Relaxed structures: Ti12AgZn3

One point defect at a time was put into Ti12AgZn3: Ti vacancy (site 4 of 5); Zn vacancy (site 2 of 2). The perfect cell has 32 atoms. Its lattice was held, and the atoms relaxed.

A neutral Ti vacancy (site 4 of 5) in Ti12AgZn3 (P4/mmm), 32-atom cell, relaxed in r2SCAN:
31
Lattice="-4.0158 4.0158 0 4.0158 4.0158 0 0 -4.0158 -16.1222" pbc="T T T"
Ti 0 -3.8 -16.055
Ti 0 -0.216 -16.055
Ag -1.938 2.008 -16.087
Ag 1.938 2.008 -16.087
Ti 0 2.008 -14.084
Ti -2.008 0 -14.024
Ti 2.008 0 -14.024
Ti 0 0.005 -12.103
Zn -1.983 2.008 -12.072
Zn 1.983 2.008 -12.072
Ti 0 4.011 -12.103
Ti -2.008 0 -10.138
Ti 2.008 0 -10.138
Ti 0 -2.008 -10.036
Ti 0 2.008 -10.043
Ti 0 -0.017 -8.065
Zn -2 2.008 -8.079
Zn 2 2.008 -8.079
Ti 0 4.033 -8.065
Ti 0 2.008 -6.067
Ti -2.008 4.016 -6.066
Ti 2.008 4.016 -6.066
Ti 0 6.024 -6.088
Ti 0 0 -4.062
Zn -2.026 2.008 -4.051
Zn 2.026 2.008 -4.051
Ti 0 4.015 -4.062
Ti 0 2.008 -2.159
Ti -2.008 4.016 -2.03
Ti 2.008 4.016 -2.03
Ti 0 6.024 -2.033

A neutral Ti vacancy (site 4 of 5) in Ti12AgZn3 (P4/mmm), 32-atom cell, relaxed in PBEsol:
31
Lattice="-3.9739 3.9739 0 3.9739 3.9739 0 0 -3.9739 -15.96" pbc="T T T"
Ti 0 -3.764 -15.885
Ti 0 -0.21 -15.885
Ag -1.91 1.987 -15.925
Ag 1.91 1.987 -15.925
Ti -1.987 0 -13.886
Ti 1.987 0 -13.886
Ti 0 1.987 -13.925
Ti 0 -0.007 -11.993
Ti 0 3.981 -11.993
Zn -1.965 1.987 -11.949
Zn 1.965 1.987 -11.949
Ti -1.987 0 -10.033
Ti 1.987 0 -10.033
Ti 0 -1.987 -9.933
Ti 0 1.987 -9.941
Ti 0 -0.016 -7.985
Zn -1.978 1.987 -7.998
Zn 1.978 1.987 -7.998
Ti 0 3.99 -7.985
Ti 0 1.987 -6.006
Ti -1.987 3.974 -6.005
Ti 1.987 3.974 -6.005
Ti 0 5.961 -6.026
Ti 0 0.005 -4.023
Zn -2.007 1.987 -4.014
Zn 2.007 1.987 -4.014
Ti 0 3.969 -4.023
Ti 0 1.987 -2.131
Ti -1.987 3.974 -2.009
Ti 1.987 3.974 -2.009
Ti 0 5.961 -2.024

A neutral Zn vacancy (site 2 of 2) in Ti12AgZn3 (P4/mmm), 32-atom cell, relaxed in r2SCAN:
{"group": "I4mm", "cell": {"a": 5.679, "c": 32.244}, "sites": [["Ag", "2a", 0, 0, 0.4998], ["Ag", "2a", 0, 0, 0.9993], ["Ti", "4b", 0, 0.5, 0.1262], ["Ti", "4b", 0, 0.5, 0.2511], ["Ti", "4b", 0, 0.5, 0.374], ["Ti", "4b", 0, 0.5, 0.4985], ["Ti", "8c", 0.2488, 0.2488, 0.4342], ["Ti", "8c", 0.2493, 0.2493, 0.8127], ["Ti", "8c", 0.2494, 0.2494, 0.1885], ["Ti", "8c", 0.2499, 0.2499, 0.5646], ["Zn", "2a", 0, 0, 0.126], ["Zn", "2a", 0, 0, 0.2508], ["Zn", "2a", 0, 0, 0.3738], ["Zn", "2a", 0, 0, 0.6261], ["Zn", "2a", 0, 0, 0.7505]]}

A neutral Zn vacancy (site 2 of 2) in Ti12AgZn3 (P4/mmm), 32-atom cell, relaxed in PBEsol:
{"group": "I4mm", "cell": {"a": 5.62, "c": 31.92}, "sites": [["Ag", "2a", 0, 0, 0.4994], ["Ag", "2a", 0, 0, 0.9994], ["Ti", "4b", 0, 0.5, 0.1262], ["Ti", "4b", 0, 0.5, 0.2513], ["Ti", "4b", 0, 0.5, 0.3738], ["Ti", "4b", 0, 0.5, 0.4984], ["Ti", "8c", 0.2484, 0.2484, 0.813], ["Ti", "8c", 0.2492, 0.2492, 0.1887], ["Ti", "8c", 0.2497, 0.2497, 0.5646], ["Ti", "8c", 0.2499, 0.2499, 0.9338], ["Zn", "2a", 0, 0, 0.1262], ["Zn", "2a", 0, 0, 0.2511], ["Zn", "2a", 0, 0, 0.3737], ["Zn", "2a", 0, 0, 0.6263], ["Zn", "2a", 0, 0, 0.7504]]}
